Relaxed structures: Y6ScGaN8

In Y6ScGaN8, every Sc atom was replaced by Al or In. Each began in the structure of Y6ScGaN8, and the atoms and the lattice relaxed within its symmetry.

Y6AlGaN8 (C2/m), relaxed in PBE (Quantum ESPRESSO):
{"group": "C2/m", "cell": {"a": 21.661, "b": 3.381, "c": 5.85, "beta": 95.09}, "sites": [["Al", "2d", 0, 0.5, 0.5], ["Ga", "2a", 0, 0, 0], ["N", "4i", 0.0527, 0.5, 0.1933], ["N", "4i", 0.0531, 0, 0.6777], ["N", "4i", 0.1832, 0, 0.0604], ["N", "4i", 0.184, 0.5, 0.5627], ["Y", "4i", 0.1163, 0.5, 0.8728], ["Y", "4i", 0.1175, 0, 0.373], ["Y", "4i", 0.2498, 0, 0.7503]]}

Y6InGaN8 (C2/m), unstable to distortion according to a learned potential, relaxed in PBE (Quantum ESPRESSO):
{"group": "C2/m", "cell": {"a": 21.914, "b": 3.431, "c": 5.939, "beta": 95.13}, "sites": [["Ga", "2a", 0, 0, 0], ["In", "2d", 0, 0.5, 0.5], ["N", "4i", 0.0566, 0.5, 0.1784], ["N", "4i", 0.0584, 0, 0.695], ["N", "4i", 0.1842, 0.5, 0.5593], ["N", "4i", 0.1854, 0, 0.0644], ["Y", "4i", 0.119, 0.5, 0.8746], ["Y", "4i", 0.1196, 0, 0.3721], ["Y", "4i", 0.2499, 0, 0.7502]]}

Y6AlGaN8 (C2/m), held on the lattice of Y6ScGaN8, relaxed in PBE (Quantum ESPRESSO):
{"group": "C2/m", "cell": {"a": 22.097, "b": 3.381, "c": 5.932, "beta": 96.05}, "sites": [["Al", "2d", 0, 0.5, 0.5], ["Ga", "2a", 0, 0, 0], ["N", "4i", 0.0531, 0.5, 0.1841], ["N", "4i", 0.0537, 0, 0.6686], ["N", "4i", 0.1835, 0, 0.0573], ["N", "4i", 0.1841, 0.5, 0.5592], ["Y", "4i", 0.1167, 0.5, 0.8665], ["Y", "4i", 0.1178, 0, 0.3674], ["Y", "4i", 0.2499, 0, 0.7503]]}
